AgGaO2 (P3m1)

The starting structure is that of ZnO (P6_3mc), with Zn replaced by equal parts of Ag and Ga in one ordered arrangement.

Quantum ESPRESSO relaxed the cell in LDA, with GBRV 1.5 ultrasoft LDA pseudopotentials, cutoffs of 50 Ry for the orbitals and 400 Ry for the density, and Gaussian smearing of 0.1 eV. A copy was also relaxed with the machine-learned potential MACE-MPA-0.

Computing times, on virtual CPUs of a shared server
Method | k-points | One run
LDA (Quantum ESPRESSO) | 13×13×6 | 83 s on 2 CPUs
MACE-MPA-0 | n/a | under 1 s on 1 CPU
One run is the wall time to compute the 4-atom cell from scratch, at fixed geometry with those k-points, plus any analysis of its bands, orbitals and charges, which differs between methods.

The density of states is a broadened average over interpolated bands, and can be 20% or more from the value at the Fermi level itself. The orbitals' densities at the program's own Fermi level add up to more than the LDA density of states. Two such values in three are over 10% too low, and some by half. The Fermi velocity is from interpolated bands, which at times puts it 10 to 20% too low.

Property | Method and value
Formation energy (eV/atom) | LDA gives −1.141, MACE-MPA-0 gives −1.075
Volume per atom (Å³) | LDA gives 12.68, MACE-MPA-0 gives 13.85
Density of states at E_F (states/eV per atom) | LDA gives 0.16
Highest phonon at Γ (cm⁻¹) | LDA gives 747, MACE-MPA-0 gives 713
Mean Fermi velocity (10⁵ m/s) | LDA gives 1.3

It has no band gap in LDA, and the states at the Fermi level are mainly O p and Ag d.

A sample of this composition has been made, with a cell that fits R-3m (Zwiener et al., 2019).

At 0 K, LDA finds no imaginary vibration at the zone centre, though LDA in the program VASP finds a vibration that is very soft or unstable.

{"space_group": "P3m1 (No. 156)", "abc_angstrom": [3.092, 3.092, 6.124], "angles": [90, 90, 120], "sites": [["O", "1b", 0.3333, 0.6667, 0.9028], ["O", "1a", 0, 0, 0.3063], ["Ga", "1a", 0, 0, 0.0216], ["Ag", "1b", 0.3333, 0.6667, 0.53]]}